Relaxed structures: Sc3AlN4

In Sc3AlN4, every Al atom was replaced by Ga or In. Each began in the structure of Sc3AlN4, and the atoms and the lattice relaxed within its symmetry.

Sc3AlN4 (I4/mmm), relaxed in PBEsol (VASP):
{"group": "I4/mmm", "cell": {"a": 4.41, "c": 8.705}, "sites": [["Al", "2b", 0, 0, 0.5], ["N", "4c", 0, 0.5, 0], ["N", "4e", 0, 0, 0.26], ["Sc", "2a", 0, 0, 0], ["Sc", "4d", 0, 0.5, 0.25]]}

Sc3GaN4 (I4/mmm), relaxed in PBEsol (VASP):
{"group": "I4/mmm", "cell": {"a": 4.44, "c": 8.803}, "sites": [["Ga", "2b", 0, 0, 0.5], ["N", "4c", 0, 0.5, 0], ["N", "4e", 0, 0, 0.2519], ["Sc", "2a", 0, 0, 0], ["Sc", "4d", 0, 0.5, 0.25]]}

Sc3InN4 (I4/mmm), relaxed in PBE (GPAW):
{"group": "I4/mmm", "cell": {"a": 4.553, "c": 9.143}, "sites": [["In", "2b", 0, 0, 0.5], ["N", "4c", 0, 0.5, 0], ["N", "4e", 0, 0, 0.2403], ["Sc", "2a", 0, 0, 0], ["Sc", "4d", 0, 0.5, 0.25]]}
